Hexagonal Ba4Fe3F14 from first principles

The starting structure is that of Sr4Zn3F14 (P-62m), with Zn replaced by Fe, and Sr replaced by Ba.

VASP relaxed the atoms and the lattice in PBE+U, with PBE PAW potentials (F, Fe_pv, Ba_sv_GW), a 520 eV cutoff, Gaussian smearing of 0.05 eV, U = 5.3 eV on Fe d and 4×4×3 k-points along the computed cell's own vectors. r2SCAN was run once at that geometry, with no U, from the same starting spins. The spins are collinear and spin–orbit coupling is left out, so no moment has an orbital part. An atom's moment is the part within a sphere round it, so the atoms' moments needn't add up to the cell's. In a test, such moments on V to Ni lay typically 0.2 to 0.4 μB from measured ordered moments. In a test, a search of spin orders like the one below ended with antiparallel spins for three in four known antiferromagnets, and with parallel ones for seven in eight ferromagnets.

Computing times, on virtual CPUs of a shared Intel Xeon server
Method | k-points | Work | Runs | Total CPU time
PBE+U (VASP) | 4×4×3 | 1 cell of 21 atoms, relaxed | 4 | 2.4 h
r2SCAN (VASP) | 4×4×3 | 1 cell of 21 atoms, fixed geometry | 1 | 2 h
A total includes any relaxation, mostly from another method's geometry, and further runs for band edges, spin states, other properties or references, whose cells and meshes can differ.

The PBE+U formation energy is against the pure elements, each relaxed by the same method but with no U on Fe. It includes the fitted corrections of Wang et al. (2021) that the Materials Project uses: −0.462 eV for each F and −2.256 eV for each Fe. In a test on known compounds, such values lay typically 0.05 eV per atom from measured enthalpies, and over 0.18 in one case of ten. It doesn't show whether the crystal is stable against other compounds.

The crystal is hexagonal (P-62m). Its 21-atom cell in POSCAR format:
Ba4Fe3F14
1.0
7.2162 0 0
-3.6081 6.2494 0
0 0 7.586
F Fe Ba
14 3 4
Direct
0.2421 0 0
0 0.6004 0.7417
0.3996 0.3996 0.7417
0.6667 0.3333 0
0.3333 0.6667 0
0.6004 0 0.7417
0.7579 0.7579 0
0.7321 0.7321 0.5
0 0.2679 0.5
0.2679 0 0.5
0.6004 0 0.2583
0 0.6004 0.2583
0.3996 0.3996 0.2583
0 0.2421 0
0.5295 0 0
0.4705 0.4705 0
0 0.5295 0
0.3333 0.6667 0.5
0.6667 0.3333 0.5
0 0 0.2583
0 0 0.7417

Spin moments in μB, in the same order of atoms:
PBE+U: 0.02 −0.03 0.03 0.02 0.02 0.03 0.02 0.00 0.00 0.00 0.03 −0.03 0.03 −0.02 3.77 3.77 −3.77 0.00 0.00 0.00 0.00
r2SCAN: 0.04 −0.05 0.05 0.03 0.03 0.05 0.04 0.00 0.00 0.00 0.05 −0.05 0.05 −0.03 3.68 3.68 −3.68 0.00 0.00 0.00 0.00

Net spin moment of the 21-atom cell: PBE+U gives 4.00 μB, r2SCAN gives 3.98 μB
Formation energy: PBE+U gives −3.509 eV/atom
Volume: PBE+U gives 16.29 Å³ per atom

In PBE+U the state given has antiparallel spins that don't cancel, and a gap at the computed k-points. Its spins started with sizes of 5 μB on Fe. The crystal was first relaxed from a start with parallel spins, and one other pattern of signs was then tried at that geometry. That lay 1 meV per atom of Fe below the first state, so it was relaxed in its turn and is the one given. The first had parallel spins, with a net moment of 12.00 μB for this cell. So small a difference leaves the true order open. The relaxation kept the symmetry of the atoms and their starting spins. Any distortions of under 0.02 Å were then averaged out.